Relaxed structures: Ga4N3F3

In Ga4N3F3, every N atom was replaced by P or As. Each began in the structure of Ga4N3F3, and the atoms and the lattice relaxed within its symmetry.

Ga4N3F3 (C2), relaxed in PBE (VASP):
{"group": "C2", "cell": {"a": 9.83, "b": 4.884, "c": 5.449, "beta": 120.74}, "sites": [["F", "2b", 0, 0.9354, 0.5], ["F", "4c", 0.2035, 0.5534, 0.059], ["Ga", "4c", 0.0663, 0.2689, 0.7895], ["Ga", "4c", 0.1514, 0.7787, 0.3384], ["N", "2a", 0, 0.0101, 0], ["N", "4c", 0.1386, 0.4263, 0.4932]]}
